Ti3Cu4Ge2 (P-62m)

The starting structure is a calculated one from the Alexandria database (agm002190738).

r2SCAN: meta-GGA DFT, gave the structure
HSE06: hybrid DFT, relaxed for itself
PBEsol: plane-wave DFT, relaxed for itself
MACE-MPA-0: machine-learned potential, relaxed for itself

Computing times, on virtual CPUs of a shared AMD EPYC server
Method | k-points | One run
r2SCAN | 6×6×8 | 68 s on 1 CPU
PBEsol | 6×6×8 | 42 s on 1 CPU
r2SCAN+SOC | 6×6×8 | 95 s on 2 CPUs
HSE06 | 6×6×8 | 64 s on 8 CPUs
HSE12s | 6×6×8 | 76 s on 8 CPUs
MACE-MPA-0 | n/a | under 1 s on 1 CPU
One run is the wall time to compute the 9-atom cell from scratch, at fixed geometry with those k-points, plus any analysis of its bands, orbitals and charges, which differs between methods.

HSE06 tends to make a metal's bands too wide and its moments too large, so a GGA is often nearer to measurement. The density of states is a broadened average over interpolated bands, and can be 20% or more from the value at the Fermi level itself.

The crystal is hexagonal (P-62m). Its primitive cell in POSCAR format:
Ti3Cu4Ge2
1.0
6.159 0 0
-3.0795 5.3339 0
0 0 3.8319
Ti Cu Ge
3 4 2
Direct
0.4142 0 0
0.5858 0.5858 0
0 0.4142 0
0 0 0
0.7587 0 0.5
0.2413 0.2413 0.5
0 0.7587 0.5
0.3333 0.6667 0.5
0.6667 0.3333 0.5

At 0 K, r2SCAN finds no imaginary vibration in a supercell of 144 atoms.

Property | r2SCAN | HSE06 | PBEsol | MACE-MPA-0
Formation energy (eV/atom) | −0.386 | −0.351 | −0.406 | −0.341
Volume per atom (Å³) | 13.99 | 14.09 | 13.75 | 14.30
Bulk modulus (GPa) | n/a | n/a | 156 | 138
Density of states at E_F (states/eV per atom) | 0.45 | 0.35 | 0.48 | n/a
Shear modulus (GPa) | n/a | n/a | 80 | 61
Debye temperature from elasticity (K) | n/a | n/a | 458 | 406
Highest phonon at Γ (cm⁻¹) | n/a | n/a | 298 | 251

It has no band gap in r2SCAN, and the states at the Fermi level are mainly Ti d. It has none in HSE06 or HSE12s either.